Crystal record: Zr4NbZn5 (P4/mmm)

The starting structure is a calculated one from the Alexandria database (agm006043353).

Method
The geometry is from r2SCAN (our DFT code, 500 eV cutoff) under symmetry constraints. Single-point runs followed with the hybrid HSE06 (our DFT code). Values from PBEsol (our DFT code) and the machine-learned potential PET-MAD-S 1.6 follow a separate relaxation.

Computing times, on virtual CPUs of a shared AMD EPYC server
Method | k-points | One run
r2SCAN (our DFT code) | 9×9×2 | 47 s on 1 CPU
r2SCAN (VASP) | 9×9×2 | not given
PBEsol (our DFT code) | 9×9×2 | 28 s on 1 CPU
r2SCAN+SOC (our DFT code) | 9×9×2 | 40 s on 2 CPUs
HSE06 (our DFT code) | 9×9×2 | 37 s on 6 CPUs
HSEsol (our DFT code) | 9×9×2 | 33 s on 6 CPUs
PET-MAD-S 1.6 | n/a | under 1 s on 1 CPU
One run is the wall time to compute the 10-atom cell from scratch, at fixed geometry with those k-points, plus any analysis of its bands, orbitals and charges, which differs between methods.

HSE06 tends to make a metal's bands too wide and its moments too large, so a GGA is often nearer to measurement. The density of states is a broadened average over interpolated bands, and can be 20% or more from the value at the Fermi level itself.

Structure
data_Zr4NbZn5
_symmetry_space_group_name_H-M 'P4/mmm'
_symmetry_Int_Tables_number 123
_cell_length_a 3.373
_cell_length_b 3.373
_cell_length_c 15.707
_cell_angle_alpha 90
_cell_angle_beta 90
_cell_angle_gamma 90
loop_
_atom_site_label
_atom_site_fract_x
_atom_site_fract_y
_atom_site_fract_z
Zn1 0.5 0.5 0.5
Zn2 0.5 0.5 0.0885
Zn3 0.5 0.5 0.2922
Zr1 0 0 0.1894
Zr2 0 0 0.396
Nb1 0 0 0

Properties
Formation energy (eV/atom): r2SCAN gives −0.244, PBEsol gives −0.219, PET-MAD-S 1.6 gives −0.271
Volume per atom (Å³): r2SCAN gives 17.87, PBEsol gives 17.39, PET-MAD-S 1.6 gives 17.81
Density of states at E_F (states/eV per atom): r2SCAN gives 0.47, HSE06 gives 0.33, PBEsol gives 0.56
Highest phonon at Γ (cm⁻¹): PBEsol gives 215, PET-MAD-S 1.6 gives 203

It has no band gap in r2SCAN, and the states at the Fermi level are mainly Zr d and Nb d. It has none in HSE06 or HSEsol either.

Stability
At 0 K, PBEsol finds it unstable against strain.